Computed properties of SnZn4O5 (Immm)

SnZn4O5 was modelled from MgZn4O5 (Immm; itself made from ZnO by substitution) by replacing Mg by Sn.

We optimised the atoms and lattice with plane-wave r2SCAN in VASP, keeping the symmetry. For comparison we relaxed it with PBEsol (GPAW) and the machine-learned potential MACE-MPA-0.

Computing times, on virtual CPUs of a shared Intel Xeon server
Method | k-points | One run
r2SCAN (VASP) | 11×11×11 | not given
r2SCAN (GPAW) | 11×11×11 | 72 min on 8 CPUs
PBEsol (GPAW) | 11×11×11 | 16 min on 8 CPUs
HSE06 (VASP) | 6×6×6 | not given
MACE-MPA-0 | n/a | under 1 s on 1 CPU
One run is the wall time to compute the 10-atom cell from scratch, at fixed geometry with those k-points, plus any analysis of its bands, orbitals and charges, which differs between methods.

A machine-learned potential finds that this structure, once disturbed, distorts and gains at least 213 meV per atom. The density of states is a broadened average over interpolated bands, and can be 20% or more from the value at the Fermi level itself.

{"space_group": "Immm (No. 71)", "abc_angstrom": [3.054, 4.512, 16.1], "angles": [90, 90, 90], "sites": [["O", "4j", 0, 0.5, 0.1972], ["O", "4j", 0.5, 0, 0.1229], ["O", "2d", 0, 0.5, 0], ["Sn", "2a", 0, 0, 0], ["Zn", "4i", 0, 0, 0.3902], ["Zn", "4i", 0, 0, 0.2069]]}

Formation energy (eV/atom): r2SCAN gives −1.297, PBEsol gives −1.167, MACE-MPA-0 gives −1.243
Volume per atom (Å³): r2SCAN gives 11.09, PBEsol gives 10.96, MACE-MPA-0 gives 11.44
Density of states at E_F (states/eV per atom): r2SCAN gives 0.03, PBEsol gives 0.06

It has no band gap in r2SCAN, and the states at the Fermi level are mainly O p and Sn p.

At 0 K, MACE-MPA-0 finds it unstable, with imaginary vibration at the zone centre (down to 227i cm⁻¹).